Relaxed structures: TaAs

The crystal structure of TaAs was changed from I41md to rocksalt, wurtzite, zinc blende or NiAs type. The composition was held, and the atoms and the lattice relaxed within each structure's symmetry.

TaAs (I41md), relaxed in WC (SIESTA):
{"group": "I4_1md", "cell": {"a": 3.444, "c": 11.645}, "sites": [["As", "4a", 0, 0, 0.9177], ["Ta", "4a", 0, 0, 0.4997]]}

TaAs (Fm-3m), unstable to distortion according to a learned potential, relaxed in PBE (VASP):
{"group": "Fm-3m", "cell": {"a": 5.27}, "sites": [["As", "4b", 0, 0, 0.5], ["Ta", "4a", 0, 0, 0]]}

TaAs (Fm-3m), unstable to distortion according to a learned potential, relaxed in r2SCAN (GPAW):
{"group": "Fm-3m", "cell": {"a": 5.246}, "sites": [["As", "4b", 0, 0, 0.5], ["Ta", "4a", 0, 0, 0]]}

TaAs (Fm-3m), unstable to distortion according to a learned potential, relaxed in WC (SIESTA):
{"group": "Fm-3m", "cell": {"a": 5.226}, "sites": [["As", "4b", 0, 0, 0.5], ["Ta", "4a", 0, 0, 0]]}

TaAs (P63mc), unstable to distortion according to a learned potential, relaxed in PBE (VASP):
{"group": "P6_3mc", "cell": {"a": 3.332, "c": 8.513}, "sites": [["As", "2b", "1/3", "2/3", 0.3373], ["Ta", "2b", "1/3", "2/3", 0.0387]]}

TaAs (P63mc), unstable to distortion according to a learned potential, relaxed in r2SCAN (GPAW):
{"group": "P6_3mc", "cell": {"a": 3.42, "c": 8.227}, "sites": [["As", "2b", "1/3", "2/3", 0.3407], ["Ta", "2b", "1/3", "2/3", 0.0353]]}

TaAs (F-43m), unstable to distortion according to a learned potential, relaxed in PBE (VASP):
{"group": "F-43m", "cell": {"a": 5.806}, "sites": [["As", "4d", 0.25, 0.25, 0.75], ["Ta", "4a", 0, 0, 0]]}

TaAs (F-43m), unstable to distortion according to a learned potential, relaxed in r2SCAN (GPAW):
{"group": "F-43m", "cell": {"a": 5.767}, "sites": [["As", "4d", 0.25, 0.25, 0.75], ["Ta", "4a", 0, 0, 0]]}

TaAs (F-43m), unstable to distortion according to a learned potential, relaxed in WC (SIESTA):
{"group": "F-43m", "cell": {"a": 5.736}, "sites": [["As", "4d", 0.25, 0.25, 0.75], ["Ta", "4a", 0, 0, 0]]}

TaAs (P63/mmc), relaxed in PBE (VASP):
{"group": "P6_3/mmc", "cell": {"a": 3.383, "c": 7.08}, "sites": [["As", "2c", "1/3", "2/3", 0.25], ["Ta", "2a", 0, 0, 0]]}

TaAs (P63/mmc), relaxed in r2SCAN (GPAW):
{"group": "P6_3/mmc", "cell": {"a": 3.386, "c": 6.992}, "sites": [["As", "2c", "1/3", "2/3", 0.25], ["Ta", "2a", 0, 0, 0]]}

TaAs (P63/mmc), relaxed in WC (SIESTA):
{"group": "P6_3/mmc", "cell": {"a": 3.362, "c": 7.019}, "sites": [["As", "2c", "1/3", "2/3", 0.25], ["Ta", "2a", 0, 0, 0]]}
